ScGaAlN3 (P-3m1)

ScGaAlN3 was modelled from ScInAlN3 (P-3m1; itself made from ScN by substitution) by replacing In by Ga.

Structure relaxed by r2SCAN in our DFT code. Also run on that structure: the hybrid HSE06 (VASP).

Computing times, on virtual CPUs of a shared AMD EPYC server
Method | k-points | One run
r2SCAN (our DFT code) | 11×11×2 | 34 s on 1 CPU
MS0 (VASP) | 11×11×2 | not given
r2SCAN+SOC (our DFT code) | 11×11×2 | 65 s on 1 CPU
HSE06 (VASP) | 6×6×1 | not given
One run is the wall time to compute the 12-atom cell from scratch, at fixed geometry with those k-points, plus any analysis of its bands, orbitals and charges, which differs between methods.

For the thermal conductivity, force constants were fitted to randomly displaced supercells, with k-meshes of their own, for the phonons' Boltzmann equation with three-phonon, four-phonon and isotope scattering. The crystal is perfect, ordered and at its 0 K volume, and conduction and scattering by electrons are left out. With r2SCAN or PBEsol, half of about 90 measured crystals came within a fifth and nine in ten within a factor of 2, not counting the softest and most anharmonic, for which no value is given. Heat that tunnels between modes is added, by Wigner's formula. A random alloy can conduct several times less than an ordered one, and tens of times less if its masses differ widely. A learned potential lacks long-range dipole forces, and is typically 10 to 25% from DFT.

The crystal is trigonal (P-3m1). Its primitive cell in POSCAR format:
ScGaAlN3
1.0
3.0144 0 0
-1.5072 2.6105 0
0 0 14.7494
N Al Sc Ga
6 2 2 2
Direct
0 0 0
0.6667 0.3333 0.8195
0.3333 0.6667 0.6658
0 0 0.5
0.6667 0.3333 0.3342
0.3333 0.6667 0.1805
0 0 0.7432
0 0 0.2568
0.6667 0.3333 0.0902
0.3333 0.6667 0.9098
0.6667 0.3333 0.5823
0.3333 0.6667 0.4177

At 0 K, r2SCAN finds no imaginary vibration at the zone centre.

Method | Band gap (eV) | Formation energy (eV/atom) | Volume per atom (Å³) | Mean lattice thermal conductivity at 300 K (W/(m K))
r2SCAN | 1.11 | −1.210 | 9.67 | 7.60
HSE06 | 1.81 | n/a | n/a | n/a

In r2SCAN the gap is indirect; the valence edge is mainly N p; the conduction edge is mainly Sc d. Local-orbital LDA in the program CP2K disagrees on the band gap, giving 0.59 eV. All-electron LDA (VWN) in the program FLEUR disagrees on the band gap, giving 0.61 eV.